Magnetic moments of YMn6Sn6 (P6/mmm)

The starting structure is Materials Project mp-22260.

VASP relaxed the atoms and the lattice in PBE, with PBE PAW potentials (Mn_pv, Y_sv, Sn_d), a 520 eV cutoff, Gaussian smearing of 0.1 eV and 6×6×3 k-points along the computed cell's own vectors. The spins are collinear and spin–orbit coupling is left out, so no moment has an orbital part. An atom's moment is the part within a sphere round it, so the atoms' moments needn't add up to the cell's. In a test, such moments on V to Ni lay typically 0.2 to 0.4 μB from measured ordered moments. In a test, a search of spin orders like the one below ended with antiparallel spins for three in four known antiferromagnets, and with parallel ones for seven in eight ferromagnets.

Computing times, on virtual CPUs of a shared Intel Xeon server
Method | k-points | Work | Runs | Total CPU time
PBE (VASP) | 6×6×3 | 1 cell of 13 atoms, relaxed | 5 | 5 h
A total includes any relaxation, mostly from another method's geometry, and further runs for band edges, spin states, other properties or references, whose cells and meshes can differ.

The PBE formation energy is against the pure elements, each relaxed by the same method, and has no fitted corrections. In a test on known compounds, such values lay typically 0.05 eV per atom from measured enthalpies, and over 0.18 in one case of ten. It doesn't show whether the crystal is stable against other compounds.

The crystal is hexagonal (P6/mmm). Its 13-atom cell in fractional coordinates:
a, b, c = 5.449, 5.449, 8.977 Å; α, β, γ = 90°, 90°, 120°
Mn 0.5 0 0.7517
Mn 0 0.5 0.2483
Mn 0.5 0 0.2483
Mn 0.5 0.5 0.2483
Mn 0.5 0.5 0.7517
Mn 0 0.5 0.7517
Y 0 0 0
Sn 0.3333 0.6667 0.5
Sn 0.6667 0.3333 0.5
Sn 0.3333 0.6667 0
Sn 0.6667 0.3333 0
Sn 0 0 0.3335
Sn 0 0 0.6665

Spin moments in μB, in the same order of atoms:
PBE: 2.34 2.34 2.34 2.34 2.34 2.34 −0.33 −0.14 −0.14 −0.14 −0.14 −0.13 −0.13

Property | Method and value
Net spin moment of the 13-atom cell | PBE gives 12.84 μB
Formation energy | PBE gives −0.126 eV/atom
Volume | PBE gives 17.76 Å³ per atom

In PBE the state given has parallel spins, and no gap or one of under 0.1 eV. Its spins started with sizes of 4 μB on Mn. The crystal was first relaxed from a start with parallel spins, and two other patterns of signs were then tried at that geometry. The first state is the one given. The nearest other had antiparallel spins that cancel, and lay 27 meV per atom of Mn above it. An order that wasn't tried may lie lower. The relaxation kept the symmetry of the atoms and their starting spins. Any distortions of under 0.02 Å were then averaged out.

The measured lattice constant a is 5.5398 Å at 295 K (quoted by Bhandari et al., 2023; the middle of 7 reports), while PBE gives 5.449 Å. The measured lattice constant c is 9.0203 Å at 295 K (quoted by Bhandari et al., 2024; the middle of 7 reports), while PBE gives 8.977 Å. The measured magnetic order is antiferromagnetic at 2 K (Neubauer et al., 2020). The measured ordered moment of Mn is 2.15 μB at 2 K (Venturini et al., 1996; the middle of 4 reports; it includes the orbital moment), while PBE gives 2.34 μB.